Crystal record: Cs2Rb2Cd4SbAs3 (I4mm)

Cs2Rb2Cd4SbAs3 was modelled from CsRbCd2Sb2 (P4mm) by replacing 75% of the Sb by As in an ordered pattern.

How was it computed?
The geometry is from r2SCAN (500 eV cutoff) under symmetry constraints. Values from the hybrid HSE06, PBEsol and the machine-learned potential MACE-MPA-0 follow a separate relaxation.

Computing times, on virtual CPUs of a shared AMD EPYC server
Method | k-points | One run
r2SCAN | 5×5×5 | 3.7 min on 1 CPU
PBEsol | 5×5×5 | 2.3 min on 1 CPU
HSE06 | 5×5×5 | 1.9 min on 12 CPUs
MACE-MPA-0 | n/a | under 1 s on 1 CPU
One run is the wall time to compute the 12-atom cell from scratch, at fixed geometry with those k-points, plus any analysis of its bands, orbitals and charges, which differs between methods.

Spin-orbit coupling is left out of the properties listed below, though the crystal holds Sb.

Where are the atoms?
data_Cs2Rb2Cd4SbAs3
_symmetry_space_group_name_H-M 'I4mm'
_symmetry_Int_Tables_number 107
_cell_length_a 6.689
_cell_length_b 6.689
_cell_length_c 17.326
_cell_angle_alpha 90
_cell_angle_beta 90
_cell_angle_gamma 90
loop_
_atom_site_label
_atom_site_fract_x
_atom_site_fract_y
_atom_site_fract_z
Rb1 0 0 0.1587
Rb2 0 0 0.6624
Cd1 0.2437 0.2437 0.3243
As1 0 0.5 0.2328
As2 0 0 0.4163
Sb1 0 0 0.9208
Cs1 0 0.5 0.0073

What does the calculation predict?
Property | r2SCAN | HSE06 | PBEsol | MACE-MPA-0
Band gap (eV) | 0.39 | 0.71 | 0.07 | n/a
Formation energy (eV/atom) | −0.529 | −0.474 | −0.398 | −0.404
Volume per atom (Å³) | 32.30 | 32.58 | 30.97 | 34.10
Bulk modulus (GPa) | 21 | n/a | 21 | 18
Harmonic-mean electron mass (m_e) | 0.211 | 0.213 | n/a | n/a
Harmonic-mean hole mass (m_e) | 0.42 | 0.40 | n/a | n/a

In r2SCAN the gap is indirect; the valence edge is mainly As p and Sb p; the conduction edge is mainly Cd s.

What is known of its stability?
At 0 K, PBEsol finds no imaginary vibration at the zone centre. Its r2SCAN energy of mixing from CsRbCd2Sb2 and CsRbCd2As2 in the P4mm structure is +10 meV/atom.